Monoclinic Ru4IrRhCo8 from first principles

This crystal was derived from Ru2IrCo4 (R3m; itself made from Co by substitution) by replacing 50% of the Ir by Rh in an ordered pattern.

How was it computed?
PBEsol: plane-wave DFT (VASP), gave the structure
SevenNet-0: machine-learned potential, relaxed for itself

Computing times, on virtual CPUs of a shared AMD EPYC server
Method | k-points | One run
PBEsol (VASP) | 13×7×2 | not given
r2SCAN (VASP) | 13×7×2 | not given
MVS (VASP) | 13×7×2 | not given
SevenNet-0 | n/a | under 1 s on 1 CPU
PBEsol+DMFT (w2dynamics) | 14×8×2 | 93 min on 16 CPUs
One run is the wall time to compute the 14-atom cell from scratch, at fixed geometry with those k-points, plus any analysis of its bands, orbitals and charges, which differs between methods. DMFT's k-points and times are for primitive cells, which can have fewer atoms, and one run covers its bands and all the iterations of its loop.

The density of states is a broadened average over interpolated bands, and can be 20% or more from the value at the Fermi level itself. The spins were started parallel, and another order may lie lower. The k-mesh alone can make changes of about 3% in the density of states, so its trend here is hardly resolved. A review of the runs doubts the spin moment per atom and density of states from MVS (VASP), as the run may have ended in a false, metastable or unconverged electronic or spin state.

Where are the atoms?
data_Ru4IrRhCo8
_symmetry_space_group_name_H-M 'Pm'
_symmetry_Int_Tables_number 6
_cell_length_a 4.48
_cell_length_b 2.587
_cell_length_c 14.445
_cell_angle_alpha 90
_cell_angle_beta 95.89
_cell_angle_gamma 90
loop_
_atom_site_label
_atom_site_fract_x
_atom_site_fract_y
_atom_site_fract_z
Co1 0.2856 0 0.8557
Co2 0.785 0.5 0.8556
Co3 0.0756 0.5 0.7235
Co4 0.5733 0 0.7228
Co5 0.9264 0.5 0.2781
Co6 0.4266 0 0.2786
Co7 0.7144 0 0.1445
Co8 0.2145 0.5 0.1445
Ru1 0.0002 0 0.0004
Ru2 0.5003 0.5 0.0006
Ru3 0.1409 0 0.4226
Ru4 0.6397 0.5 0.421
Rh1 0.8588 0 0.5761
Ir1 0.3588 0.5 0.5761

What does the calculation predict?
Formation energy (eV/atom): PBEsol gives 0.153, SevenNet-0 gives 0.110
Spin moment per atom (μB): PBEsol gives 0.81
Volume per atom (Å³): PBEsol gives 11.90, SevenNet-0 gives 12.47
Density of states within 0.4 eV of E_F (states/eV per atom): PBEsol gives 1.33

It has no band gap in PBEsol, and the states at the Fermi level are mainly Co d and Ru d. r2SCAN in the program VASP disagrees on the spin moment per atom, giving 1.20 μB. MVS in the program VASP disagrees on the spin moment per atom, giving 1.19 μB. Dynamical mean-field theory (PBEsol+DMFT in w2dynamics; U = 7.3 eV and J = 0.88 eV on Co d; U = 4.5 eV and J = 0.67 eV on Rh d; U = 4.7 eV and J = 0.62 eV on Ru d) describes the paramagnet at 600 K. Such results depend on U and J. The paramagnet is a Fermi liquid. It has a mass enhancement of 1.8 and unscreened d moments of up to 0.7 μB.

What is known of its stability?
At 0 K, SevenNet-0 finds it unstable, with imaginary vibration at the zone centre (down to 58i cm⁻¹). In PBEsol it is unstable against its elements.